Relaxed structures: Na4Y2ScInS8

Biaxial strain was applied to Na4Y2ScInS8 in the (100) plane. Positive strain is tensile. Indices refer to the conventional cell of the ordered crystal (C2/m). The atoms and the rest of the lattice relaxed, so that the only stress is the imposed one.

Na4Y2ScInS8 (C2/m), +1% biaxial strain in the (100) plane, relaxed in r2SCAN (VASP):
{"group": "C2/m", "cell": {"a": 13.413, "b": 7.855, "c": 8.057, "beta": 124.37}, "sites": [["In", "2c", 0, 0, 0.5], ["Na", "2a", 0, 0, 0], ["Na", "2b", 0, 0.5, 0], ["Na", "4e", 0.25, 0.25, 0], ["S", "4i", 0.2371, 0.5, 0.7233], ["S", "4i", 0.2394, 0, 0.7276], ["S", "8j", 0.0038, 0.2536, 0.2781], ["Sc", "2d", 0, 0.5, 0.5], ["Y", "4f", 0.25, 0.25, 0.5]]}

Na4Y2ScInS8 (C2/m), +1% biaxial strain in the (100) plane, relaxed in PBEsol (VASP):
{"group": "C2/m", "cell": {"a": 13.295, "b": 7.791, "c": 8.03, "beta": 124.16}, "sites": [["In", "2c", 0, 0, 0.5], ["Na", "2a", 0, 0, 0], ["Na", "2b", 0, 0.5, 0], ["Na", "4e", 0.25, 0.25, 0], ["S", "4i", 0.2365, 0.5, 0.7214], ["S", "4i", 0.2395, 0, 0.7268], ["S", "8j", 0.0042, 0.2544, 0.2794], ["Sc", "2d", 0, 0.5, 0.5], ["Y", "4f", 0.25, 0.25, 0.5]]}

Na4Y2ScInS8 (C2/m), +2% biaxial strain in the (100) plane, relaxed in r2SCAN (VASP):
{"group": "C2/m", "cell": {"a": 13.4, "b": 7.933, "c": 8.136, "beta": 124.71}, "sites": [["In", "2c", 0, 0, 0.5], ["Na", "2a", 0, 0, 0], ["Na", "2b", 0, 0.5, 0], ["Na", "4e", 0.25, 0.25, 0], ["S", "4i", 0.238, 0.5, 0.7217], ["S", "4i", 0.2393, 0, 0.7254], ["S", "8j", 0.0032, 0.2542, 0.2794], ["Sc", "2d", 0, 0.5, 0.5], ["Y", "4f", 0.25, 0.25, 0.5]]}

Na4Y2ScInS8 (C2/m), +2% biaxial strain in the (100) plane, relaxed in PBEsol (VASP):
{"group": "C2/m", "cell": {"a": 13.283, "b": 7.868, "c": 8.11, "beta": 124.5}, "sites": [["In", "2c", 0, 0, 0.5], ["Na", "2a", 0, 0, 0], ["Na", "2b", 0, 0.5, 0], ["Na", "4e", 0.25, 0.25, 0], ["S", "4i", 0.2374, 0.5, 0.7198], ["S", "4i", 0.2395, 0, 0.7246], ["S", "8j", 0.0035, 0.255, 0.2809], ["Sc", "2d", 0, 0.5, 0.5], ["Y", "4f", 0.25, 0.25, 0.5]]}

Na4Y2ScInS8 (C2/m), +3% biaxial strain in the (100) plane, relaxed in r2SCAN (VASP):
{"group": "C2/m", "cell": {"a": 13.39, "b": 8.011, "c": 8.216, "beta": 125.05}, "sites": [["In", "2c", 0, 0, 0.5], ["Na", "2a", 0, 0, 0], ["Na", "2b", 0, 0.5, 0], ["Na", "4e", 0.25, 0.25, 0], ["S", "4i", 0.2388, 0.5, 0.72], ["S", "4i", 0.2392, 0, 0.7232], ["S", "8j", 0.0026, 0.2549, 0.2808], ["Sc", "2d", 0, 0.5, 0.5], ["Y", "4f", 0.25, 0.25, 0.5]]}

Na4Y2ScInS8 (C2/m), +3% biaxial strain in the (100) plane, relaxed in PBEsol (VASP):
{"group": "C2/m", "cell": {"a": 13.272, "b": 7.945, "c": 8.189, "beta": 124.82}, "sites": [["In", "2c", 0, 0, 0.5], ["Na", "2a", 0, 0, 0], ["Na", "2b", 0, 0.5, 0], ["Na", "4e", 0.25, 0.25, 0], ["S", "4i", 0.2382, 0.5, 0.7181], ["S", "4i", 0.2395, 0, 0.7223], ["S", "8j", 0.0029, 0.2557, 0.2823], ["Sc", "2d", 0, 0.5, 0.5], ["Y", "4f", 0.25, 0.25, 0.5]]}

Na4Y2ScInS8 (C2/m), +3% biaxial strain in the (100) plane, other dimensions held, relaxed in r2SCAN (VASP):
{"group": "C2/m", "cell": {"a": 13.554, "b": 8.011, "c": 8.216, "beta": 124.81}, "sites": [["In", "2c", 0, 0, 0.5], ["Na", "2a", 0, 0, 0], ["Na", "2b", 0, 0.5, 0], ["Na", "4e", 0.25, 0.25, 0], ["S", "4i", 0.237, 0.5, 0.7187], ["S", "4i", 0.2382, 0, 0.7222], ["S", "8j", 0.0041, 0.2543, 0.2822], ["Sc", "2d", 0, 0.5, 0.5], ["Y", "4f", 0.25, 0.25, 0.5]]}

Na4Y2ScInS8 (C2/m), +3% biaxial strain in the (100) plane, other dimensions held, relaxed in PBEsol (VASP):
{"group": "C2/m", "cell": {"a": 13.431, "b": 7.945, "c": 8.189, "beta": 124.59}, "sites": [["In", "2c", 0, 0, 0.5], ["Na", "2a", 0, 0, 0], ["Na", "2b", 0, 0.5, 0], ["Na", "4e", 0.25, 0.25, 0], ["S", "4i", 0.2365, 0.5, 0.7167], ["S", "4i", 0.2384, 0, 0.7213], ["S", "8j", 0.0044, 0.2551, 0.2838], ["Sc", "2d", 0, 0.5, 0.5], ["Y", "4f", 0.25, 0.25, 0.5]]}
